Relaxed structures: CrMoN2

In CrMoN2, one Mo atom in 8 was replaced by Sn or Sb. All runs used one cell of 32 atoms, in which the atoms and the lattice relaxed.

Sn substituting for Mo in CrMoN2 (P63/mmc), 1 in 8, relaxed in PBE (VASP) (doubtful):
32
Lattice="5.6623 -0.0015 0.0009 -2.8325 4.9029 0.0009 0.0017 0.0029 10.8212" pbc="T T T"
N 0.007 1.657 1.098
N 1.374 4.064 1.14
N -1.377 4.059 1.171
N 2.828 1.645 1.347
Mo 2.827 0.002 2.689
Sn 5.64 0.012 2.699
Mo 1.411 2.454 2.699
Mo 4.243 2.454 2.709
N 2.82 1.631 4.051
N -1.373 4.066 4.227
N -0.002 1.681 4.257
N 1.399 4.068 4.299
Cr 0.094 0.019 5.43
Cr 2.783 0.1 5.402
Cr 1.481 2.371 5.408
Cr 4.139 2.428 5.415
N 4.249 0.82 6.733
N -0.01 3.267 6.718
N 2.832 3.261 6.744
N 1.436 0.823 6.755
Mo 0.001 0.002 8.108
Mo -1.406 2.451 8.111
Mo 1.408 2.458 8.109
Mo 0.007 4.897 8.107
N 1.424 0.823 9.474
N 4.247 0.815 9.486
N -0.002 3.28 9.5
N 2.837 3.251 9.464
Cr 2.799 0.107 10.804
Cr 1.52 2.437 10.811
Cr 4.137 2.446 10.816
Cr 2.863 4.815 10.788
